Relaxed structures: Ni5Ga3

A uniaxial stress strained Ni5Ga3 along [001]. Positive strain is tensile. The atoms and the rest of the lattice relaxed, so that the only stress is the imposed one.

Ni5Ga3 (Cmmm), -2% uniaxial strain along [001], relaxed in PBEsol (VASP):
{"group": "Cmmm", "cell": {"a": 6.751, "b": 7.444, "c": 3.621}, "sites": [["Ga", "2a", 0, 0, 0], ["Ga", "4j", 0, 0.28, 0.5], ["Ni", "2b", 0, 0.5, 0], ["Ni", "4e", 0.25, 0.25, 0], ["Ni", "4h", 0.2279, 0, 0.5]]}

Ni5Ga3 (Cmmm), -2% uniaxial strain along [001], relaxed in r2SCAN (VASP):
{"group": "Cmmm", "cell": {"a": 6.766, "b": 7.466, "c": 3.629}, "sites": [["Ga", "2a", 0, 0, 0], ["Ga", "4j", 0, 0.2804, 0.5], ["Ni", "2b", 0, 0.5, 0], ["Ni", "4e", 0.25, 0.25, 0], ["Ni", "4h", 0.2275, 0, 0.5]]}

Ni5Ga3 (Cmmm), -1% uniaxial strain along [001], relaxed in PBEsol (VASP):
{"group": "Cmmm", "cell": {"a": 6.709, "b": 7.432, "c": 3.658}, "sites": [["Ga", "2a", 0, 0, 0], ["Ga", "4j", 0, 0.2807, 0.5], ["Ni", "2b", 0, 0.5, 0], ["Ni", "4e", 0.25, 0.25, 0], ["Ni", "4h", 0.2264, 0, 0.5]]}

Ni5Ga3 (Cmmm), -1% uniaxial strain along [001], relaxed in r2SCAN (VASP):
{"group": "Cmmm", "cell": {"a": 6.725, "b": 7.453, "c": 3.667}, "sites": [["Ga", "2a", 0, 0, 0], ["Ga", "4j", 0, 0.281, 0.5], ["Ni", "2b", 0, 0.5, 0], ["Ni", "4e", 0.25, 0.25, 0], ["Ni", "4h", 0.2261, 0, 0.5]]}

Ni5Ga3 (Cmmm), +1% uniaxial strain along [001], relaxed in PBEsol (VASP):
{"group": "Cmmm", "cell": {"a": 6.624, "b": 7.417, "c": 3.732}, "sites": [["Ga", "2a", 0, 0, 0], ["Ga", "4j", 0, 0.2821, 0.5], ["Ni", "2b", 0, 0.5, 0], ["Ni", "4e", 0.25, 0.25, 0], ["Ni", "4h", 0.2233, 0, 0.5]]}

Ni5Ga3 (Cmmm), +1% uniaxial strain along [001], relaxed in r2SCAN (VASP):
{"group": "Cmmm", "cell": {"a": 6.64, "b": 7.436, "c": 3.741}, "sites": [["Ga", "2a", 0, 0, 0], ["Ga", "4j", 0, 0.2817, 0.5], ["Ni", "2b", 0, 0.5, 0], ["Ni", "4e", 0.25, 0.25, 0], ["Ni", "4h", 0.2235, 0, 0.5]]}

Ni5Ga3 (Cmmm), +2% uniaxial strain along [001], relaxed in PBEsol (VASP):
{"group": "Cmmm", "cell": {"a": 6.578, "b": 7.418, "c": 3.769}, "sites": [["Ga", "2a", 0, 0, 0], ["Ga", "4j", 0, 0.2827, 0.5], ["Ni", "2b", 0, 0.5, 0], ["Ni", "4e", 0.25, 0.25, 0], ["Ni", "4h", 0.2218, 0, 0.5]]}

Ni5Ga3 (Cmmm), +2% uniaxial strain along [001], relaxed in r2SCAN (VASP):
{"group": "Cmmm", "cell": {"a": 6.597, "b": 7.434, "c": 3.778}, "sites": [["Ga", "2a", 0, 0, 0], ["Ga", "4j", 0, 0.2824, 0.5], ["Ni", "2b", 0, 0.5, 0], ["Ni", "4e", 0.25, 0.25, 0], ["Ni", "4h", 0.2221, 0, 0.5]]}

Ni5Ga3 (Cmmm), +2% uniaxial strain along [001], other dimensions held, relaxed in PBEsol (VASP):
{"group": "Cmmm", "cell": {"a": 6.666, "b": 7.423, "c": 3.769}, "sites": [["Ga", "2a", 0, 0, 0], ["Ga", "4j", 0, 0.2831, 0.5], ["Ni", "2b", 0, 0.5, 0], ["Ni", "4e", 0.25, 0.25, 0], ["Ni", "4h", 0.2222, 0, 0.5]]}

Ni5Ga3 (Cmmm), +2% uniaxial strain along [001], other dimensions held, relaxed in r2SCAN (VASP):
{"group": "Cmmm", "cell": {"a": 6.681, "b": 7.443, "c": 3.778}, "sites": [["Ga", "2a", 0, 0, 0], ["Ga", "4j", 0, 0.2827, 0.5], ["Ni", "2b", 0, 0.5, 0], ["Ni", "4e", 0.25, 0.25, 0], ["Ni", "4h", 0.2225, 0, 0.5]]}
